Computed properties of In4Al2N5As (P3m1)

In4Al2N5As was derived from In4Ga2N5As (P3m1; itself made from InN by substitution) by replacing Ga by Al.

How was it computed?
We optimised the atoms and lattice with plane-wave r2SCAN+rVV10 in VASP, keeping the symmetry. We then ran the hybrid HSE06 (VASP) and LDA (GPAW) on the result. For comparison we relaxed it with rev-vdW-DF2 (VASP).

Computing times, on virtual CPUs of a shared Intel Xeon server
Method | k-points | One run
r2SCAN+rVV10 (VASP) | 10×10×2 | not given
rev-vdW-DF2 (VASP) | 10×10×2 | not given
LDA (GPAW) | 10×10×2 | 5.9 min on 2 CPUs
OFR2 (VASP) | 10×10×2 | not given
r2SCAN (VASP) | 10×10×2 | not given
HSE06 (VASP) | 10×10×2 | not given
One run is the wall time to compute the 12-atom cell from scratch, at fixed geometry with those k-points, plus any analysis of its bands, orbitals and charges, which differs between methods. HSE06 (VASP) takes its exact exchange from every second k-point along each axis.

A machine-learned potential finds that this structure, once disturbed, distorts and gains at least 41 meV per atom. HSE06 tends to make a metal's bands too wide and its moments too large, so a GGA is often nearer to measurement. The density of states is a broadened average over interpolated bands, and can be 20% or more from the value at the Fermi level itself.

What does the calculation predict?
Property | r2SCAN+rVV10 | HSE06 | rev-vdW-DF2 | LDA
Formation energy (eV/atom) | −0.465 | n/a | −0.348 | n/a
Volume per atom (Å³) | 15.47 | n/a | 15.76 | n/a
Density of states within 0.4 eV of E_F (states/eV per atom) | 0.15 | 0.09 | 0.20 | 0.19

It has no band gap in r2SCAN+rVV10, and the states at the Fermi level are mainly In p, N p and As p. It has none in HSE06 either.

Where are the atoms?
The crystal is trigonal (P3m1). Its primitive cell in extended XYZ format, in Å:
12
Lattice="3.3087 0 0 -1.6543 2.8654 0 0 0 19.5791" pbc="T T T"
N 1.654 0.955 1.159
N 0 0 12.862
N 1.654 0.955 9.863
N 0 0 18.328
N 1.654 0.955 15.911
Al 1.654 0.955 18.882
Al 0 0 16.456
As 0 0 4.716
In 0 0 2.044
In 0 0 10.722
In 1.654 0.955 7.685
In 1.654 0.955 13.727